TiFeCuIn (F-43m)

TiFeCuIn was modelled from HfNiCuIn (F-43m) by replacing Hf by Ti, then replacing Ni by Fe.

r2SCAN: meta-GGA DFT (our DFT code), gave the structure
PBEsol: plane-wave DFT (our DFT code), relaxed for itself
PET-OMat-S: machine-learned potential, relaxed for itself
OFR2: meta-GGA DFT (VASP), relaxed for itself

Computing times, on virtual CPUs of a shared AMD EPYC server
Method | k-points | One run
r2SCAN (our DFT code) | 10×10×10 | 57 s on 1 CPU
PBEsol (our DFT code) | 10×10×10 | 43 s on 1 CPU
r2SCAN+SOC (VASP) | 10×10×10 | not given
LAK (VASP) | 10×10×10 | not given
OFR2 (VASP) | 10×10×10 | not given
PET-OMat-S | n/a | under 1 s on 1 CPU
One run is the wall time to compute the 4-atom cell from scratch, at fixed geometry with those k-points, plus any analysis of its bands, orbitals and charges, which differs between methods.

r2SCAN tends to overstate a metal's moments. OFR2 is an orbital-free form of r2SCAN, made for metals, which takes the density's Laplacian in place of the kinetic energy density. The density of states is a broadened average over interpolated bands, and can be 20% or more from the value at the Fermi level itself. Bulk TiFeCuIn was computed with parallel spins. At its relaxed geometry under PBEsol, the lower of two antiparallel starts ends about 30 meV per magnetic atom lower, so the moment, gap and stability given are not the ground state's. That test may not hold for r2SCAN, which finds much larger moments.

The crystal is cubic (F-43m). Its primitive cell in extended XYZ format, in Å:
4
Lattice="-2.1999 -2.1999 3.1112 0 -4.3998 0 2.1999 -2.1999 3.1112" pbc="T T T"
Fe 0 -6.6 4.667
Cu 0 -2.2 1.556
In 0 -4.4 3.111
Ti 0 0 0

Property | Method and value
Formation energy (eV/atom) | PBEsol gives −0.068, PET-OMat-S gives −0.043, OFR2 gives −0.098
Spin moment per atom (μB) | PBEsol gives 0.30, OFR2 gives 0.36
Volume per atom (Å³) | PBEsol gives 14.29, PET-OMat-S gives 15.05, OFR2 gives 14.55
Bulk modulus (GPa) | PBEsol gives 139, PET-OMat-S gives 116
Density of states at E_F (states/eV per atom) | PBEsol gives 0.71, OFR2 gives 0.57
Shear modulus (GPa) | PBEsol gives 48, PET-OMat-S gives 47
Debye temperature from elasticity (K) | PBEsol gives 333, PET-OMat-S gives 332

The hybrid HSE06 in our DFT code has no result, as its electronic state failed the program's own checks.

At 0 K, r2SCAN finds no imaginary vibration at the zone centre.